Relaxed structures: Ti4AlN3

The amount of O in Ti4AlN3 was varied, by putting it in place of one N atom (site 2 of 2) in cells of 48 and 16 atoms. In each cell the atoms and the lattice relaxed.

O substituting for N (site 2 of 2) in Ti4AlN3 (P63/mmc), 5.56% O, relaxed in PBEsol (VASP):
{"group": "P-31m", "cell": {"a": 5.139, "c": 23.274}, "sites": [["Al", "6k", 0, 0.3324, 0.2496], ["N", "1a", 0, 0, 0], ["N", "2c", "1/3", "2/3", 0], ["N", "2d", "1/3", "2/3", 0.5], ["N", "6k", 0, 0.3322, 0.6057], ["N", "6k", 0, 0.3335, 0.8947], ["O", "1b", 0, 0, 0.5], ["Ti", "2e", 0, 0, 0.1537], ["Ti", "2e", 0, 0, 0.3467], ["Ti", "4h", "1/3", "2/3", 0.1538], ["Ti", "4h", "1/3", "2/3", 0.3454], ["Ti", "6k", 0, 0.3334, 0.0537], ["Ti", "6k", 0, 0.3447, 0.445]]}

O substituting for N (site 2 of 2) in Ti4AlN3 (P63/mmc), 16.7% O, relaxed in PBEsol (VASP):
16
Lattice="2.9674 0 0 -1.4837 2.5698 0 0 0 23.3547" pbc="T T T"
N 0 0 0
Ti 0 1.713 1.246
N 1.484 0.857 2.453
Ti 0 0 3.579
Al 0 1.713 5.813
Ti 0 0 8.065
N 1.484 0.857 9.185
Ti 0 1.713 10.324
O 0 0 11.677
Ti 1.484 0.857 13.031
N 0 1.713 14.17
Ti 0 0 15.29
Al 1.484 0.857 17.542
Ti 0 0 19.776
N 0 1.713 20.902
Ti 1.484 0.857 22.109
